Crystal record: Zn2TaN3 (C2/m)

Zn2TaN3 was derived from Mg2TaN3 (C2/m; itself a constructed crystal) by replacing Mg by Zn.

Our DFT code relaxed the cell in r2SCAN, with our DFT code's soft PAW datasets, plane waves to 500 eV, Gaussian smearing of 0.1 eV. That geometry also served for the hybrid HSE06 (our DFT code). A copy was also relaxed with PBEsol (our DFT code).

Computing times, on virtual CPUs of a shared AMD EPYC server
Method | k-points | One run
r2SCAN (our DFT code) | 8×8×7 | 1.8 min on 1 CPU
r2SCAN (VASP) | 8×8×7 | not given
PBEsol (our DFT code) | 8×8×7 | 68 s on 1 CPU
TASK (VASP) | 8×8×7 | not given
r2SCAN (our DFT code, second run) | 8×8×7 | 50 s on 1 CPU
HSE06 (our DFT code) | 4×4×4 | 49 s on 2 CPUs
One run is the wall time to compute the 12-atom cell from scratch, at fixed geometry with those k-points, plus any analysis of its bands, orbitals and charges, which differs between methods.

A machine-learned potential finds that this structure, once disturbed, distorts and gains at least 113 meV per atom.

The crystal is monoclinic (C2/m). Its primitive cell in POSCAR format:
Zn2TaN3
1.0
2.6996 -4.6358 -0.0187
2.6996 4.6358 -0.0187
-1.8526 0 5.0233
N Zn Ta
6 4 2
Direct
0.2295 0.2295 0.7406
0.7705 0.7705 0.2594
0.0691 0.4198 0.2691
0.9309 0.5802 0.7309
0.5802 0.9309 0.7309
0.4198 0.0691 0.2691
0 0 0
0.5 0.5 0.5
0.6591 0.3409 0
0.3409 0.6591 0
0.8303 0.1697 0.5
0.1697 0.8303 0.5

Band gap (eV): r2SCAN gives 1.38, HSE06 gives 2.08, PBEsol gives 0.99
Formation energy (eV/atom): r2SCAN gives −0.492, PBEsol gives −0.403
Volume per atom (Å³): r2SCAN gives 10.45, PBEsol gives 10.32
Harmonic-mean electron mass (m_e): r2SCAN gives 0.651, PBEsol gives 0.657
Harmonic-mean hole mass (m_e): r2SCAN gives 0.53, PBEsol gives 0.51

In r2SCAN the gap is direct; the valence edge is mainly N p; the conduction edge is mainly Ta d.

A sample of this composition has been made, with a cell that fits P63mc (Zhuk et al., 2023).

At 0 K, PBEsol finds it unstable, with imaginary vibration at the zone centre (down to 70i cm⁻¹).